Relaxed structures: Sr2Au6Ge3

One point defect at a time was put into Sr2Au6Ge3: Sr vacancy; Au vacancy (10-fold site); Au vacancy (3-fold site). The perfect cell has 33 atoms. Its lattice was held, and the atoms relaxed.

Sr2Au6Ge3 (P31m), relaxed in r2SCAN:
{"group": "P31m", "cell": {"a": 7.814, "c": 4.552}, "sites": [["Au", "3c", 0, 0.2084, 0.0003], ["Au", "3c", 0, 0.6788, 0.5002], ["Ge", "3c", 0, 0.3522, 0.5001], ["Sr", "2b", "1/3", "2/3", 0.9992]]}

Sr2Au6Ge3 (P31m), relaxed in PBEsol:
{"group": "P31m", "cell": {"a": 7.744, "c": 4.479}, "sites": [["Au", "3c", 0, 0.3123, 0.4999], ["Au", "3c", 0, 0.7926, 0.9998], ["Ge", "3c", 0, 0.6397, 0.4999], ["Sr", "2b", "1/3", "2/3", 0.0006]]}

A neutral Sr vacancy in Sr2Au6Ge3 (P31m), 33-atom cell, relaxed in r2SCAN:
{"group": "R3", "cell": {"a": 13.534, "c": 13.656}, "sites": [["Au", "9b", 0.0394, 0.2136, 0.3331], ["Au", "9b", 0.0423, 0.2513, 0.6663], ["Au", "9b", 0.068, 0.2616, 0.0017], ["Au", "9b", 0.2129, 0.4408, 0.8279], ["Au", "9b", 0.2191, 0.443, 0.5013], ["Au", "9b", 0.2203, 0.4426, 0.168], ["Ge", "9b", 0.0961, 0.8794, 0.1675], ["Ge", "9b", 0.1048, 0.8855, 0.8323], ["Ge", "9b", 0.1051, 0.8841, 0.5016], ["Sr", "3a", 0, 0, 0.6659], ["Sr", "3a", 0, 0, 0.9995], ["Sr", "9b", 0.0051, 0.6705, 0.3341]]}

A neutral Sr vacancy in Sr2Au6Ge3 (P31m), 33-atom cell, relaxed in PBEsol:
{"group": "R3", "cell": {"a": 13.412, "c": 13.436}, "sites": [["Au", "9b", 0.0596, 0.2512, 0.3338], ["Au", "9b", 0.0639, 0.2631, 0.665], ["Au", "9b", 0.07, 0.2629, 0.001], ["Au", "9b", 0.205, 0.4345, 0.8304], ["Au", "9b", 0.2057, 0.4322, 0.1686], ["Au", "9b", 0.2059, 0.4336, 0.5004], ["Ge", "9b", 0.0887, 0.8826, 0.1689], ["Ge", "9b", 0.0904, 0.8832, 0.4989], ["Ge", "9b", 0.0924, 0.8799, 0.8324], ["Sr", "3a", 0, 0, 0.668], ["Sr", "3a", 0, 0, 0.999], ["Sr", "9b", 0.0001, 0.6646, 0.0006]]}
